Crystal record: Ga5P2Sb3 (Imm2)

Ga5P2Sb3 was modelled from In5P2Sb3 (Imm2; itself made from InSb by substitution) by replacing In by Ga.

How was it computed?
The geometry is from r2SCAN (VASP, 450 eV cutoff) under symmetry constraints. Single-point runs followed with the hybrid HSE06 (VASP). Values from PBEsol (VASP) follow a separate relaxation.

Computing times, on virtual CPUs of a shared Intel Xeon server
Method | k-points | One run
r2SCAN (VASP) | 5×5×5 | not given
PBEsol (VASP) | 5×5×5 | not given
SCAN (GPAW) | 5×5×5 | 27 min on 6 CPUs
HSE06 (VASP) | 3×3×3 | not given
One run is the wall time to compute the 10-atom cell from scratch, at fixed geometry with those k-points, plus any analysis of its bands, orbitals and charges, which differs between methods.

The formation energy's elemental references include orthorhombic P.

Where are the atoms?
The crystal is orthorhombic (Imm2). Its primitive cell in POSCAR format:
Ga5P2Sb3
1.0
0 4.1483 0
0 0 -5.8487
-10.3324 -2.0742 -2.9244
P Ga Sb
2 5 3
Direct
0.5956 0.6559 0.1912
0.4044 0.8472 0.8088
0.1002 0.8706 0.2005
0.6889 0.3287 0.3777
0.3111 0.7064 0.6223
0.8998 0.0711 0.7995
0.5 0.5228 0
0.2005 0.0482 0.4011
0.7995 0.4493 0.5989
0 0.2498 0

What is known of its stability?
At 0 K, local-orbital LDA in the program SIESTA finds no imaginary vibration at the zone centre.

What does the calculation predict?
Property | Method and value
Band gap (eV) | r2SCAN gives 0.46, HSE06 gives 0.92, PBEsol gives 0.10
Formation energy (eV/atom) | r2SCAN gives −0.292, PBEsol gives −0.186
Volume per atom (Å³) | r2SCAN gives 25.07, PBEsol gives 24.81
Harmonic-mean electron mass (m_e) | r2SCAN gives 0.064

In r2SCAN the gap is direct; the valence edge is mainly Sb p and Ga p; the conduction edge is mainly Ga s and P s.

What has been measured?
The measured band gap is 1.04 eV at 300 K (Chen et al., 2020; on samples of about this composition whose sites are disordered), while HSE06 gives 0.92 eV.